In3Al3N4P2 (P3m1)

The starting structure is that of InN (F-43m), with 1/3 of the N replaced by P and 1/2 of the In replaced by Al in one ordered arrangement.

Structure relaxed by PBE+D3(BJ) in the program VASP.

Computing times, on virtual CPUs of a shared server
Method | k-points | One run
PBE+D3(BJ) (VASP) | 11×11×2 | 3.1 min on 6 CPUs
r2SCAN+D3(BJ) (VASP) | 11×11×2 | 13 min on 6 CPUs
One run is the wall time to compute the 12-atom cell from scratch, at fixed geometry with those k-points, plus any analysis of its bands, orbitals and charges, which differs between methods.

A machine-learned potential finds that this structure, once disturbed, distorts and gains at least 161 meV per atom. The density of states is a broadened average over interpolated bands, and can be 20% or more from the value at the Fermi level itself. The formation energy's elemental references include orthorhombic P.

The crystal is trigonal (P3m1). Its primitive cell in extended XYZ format, in Å:
12
Lattice="3.2314 0 0 -1.6157 2.7985 0 0 0 20.3017" pbc="T T T"
N 0 0 3.647
N 0 1.866 6.061
N 1.616 0.933 9.189
N 0 0 11.652
Al 0 1.866 4.205
Al 0 0 9.757
Al 0 1.866 12.253
P 0 1.866 14.632
P 1.616 0.933 19.999
In 0 0 1.457
In 1.616 0.933 7.003
In 1.616 0.933 16.88

Method | Formation energy (eV/atom) | Volume per atom (Å³) | Density of states within 0.4 eV of E_F (states/eV per atom)
PBE+D3(BJ) | −0.408 | 15.30 | 0.20

It has no band gap in PBE+D3(BJ).